Computed properties of Ni2AuIn (Pm-3m)

This crystal was modelled from Ni2AuIn (Fm-3m) by rearranging the In and Au atoms into a pattern of space group Pm-3m.

We optimised the atoms and lattice with plane-wave r2SCAN in VASP, keeping the symmetry. We then ran the hybrid HSE06 (VASP) on the result. For comparison we relaxed it with the machine-learned potential PET-OMat-S.

Computing times, on virtual CPUs of a shared Intel Xeon server
Method | k-points | One run
r2SCAN (VASP) | 6×6×6 | not given
r2SCAN (GPAW) | 6×6×6 | 28 min on 8 CPUs
LAK (VASP) | 6×6×6 | not given
MGGAC (VASP) | 6×6×6 | not given
HSE06 (VASP) | 6×6×6 | not given
PET-OMat-S | n/a | under 1 s on 1 CPU
PBEsol+DMFT (w2dynamics) | 6×6×6 | not given
One run is the wall time to compute the 16-atom cell from scratch, at fixed geometry with those k-points, plus any analysis of its bands, orbitals and charges, which differs between methods. HSE06 (VASP) takes its exact exchange from every second k-point along each axis. DMFT's k-points and times are for primitive cells, which can have fewer atoms, and one run covers its bands and all the iterations of its loop.

The properties listed below are for a state with no moment on Ni. HSE06 tends to make a metal's bands too wide and its moments too large, so a GGA is often nearer to measurement. The density of states is a broadened average over interpolated bands, and can be 20% or more from the value at the Fermi level itself.

The crystal is cubic (Pm-3m). Its primitive cell in fractional coordinates:
a, b, c = 6.135, 6.135, 6.135 Å; α, β, γ = 90°, 90°, 90°
Ni 0.25 0.25 0.25
Ni 0.25 0.75 0.75
Ni 0.75 0.25 0.75
Ni 0.75 0.75 0.25
Ni 0.75 0.75 0.75
Ni 0.75 0.25 0.25
Ni 0.25 0.75 0.25
Ni 0.25 0.25 0.75
In 0.5 0.5 0.5
In 0.5 0 0
In 0 0.5 0
In 0.5 0.5 0
Au 0 0 0.5
Au 0 0 0
Au 0 0.5 0.5
Au 0.5 0 0.5

Formation energy (eV/atom): r2SCAN gives −0.050, PET-OMat-S gives −0.055
Volume per atom (Å³): r2SCAN gives 14.43, PET-OMat-S gives 14.80
Density of states within 0.4 eV of E_F (states/eV per atom): r2SCAN gives 0.59, HSE06 gives 0.36

It has no band gap in r2SCAN, and the states at the Fermi level are mainly Ni d. It has none in HSE06 either. Dynamical mean-field theory (PBEsol+DMFT in w2dynamics; U = 8.5 eV and J = 0.93 eV on Ni d) describes the paramagnet at 600 K. Such results depend on U and J. The paramagnet is a Fermi liquid. It has a mass enhancement of 1.5 and no large unscreened d moment.

At 0 K, PET-OMat-S finds almost no stiffness against one strain. In r2SCAN another ordering, of space group Fm-3m, lies 38 meV/atom lower.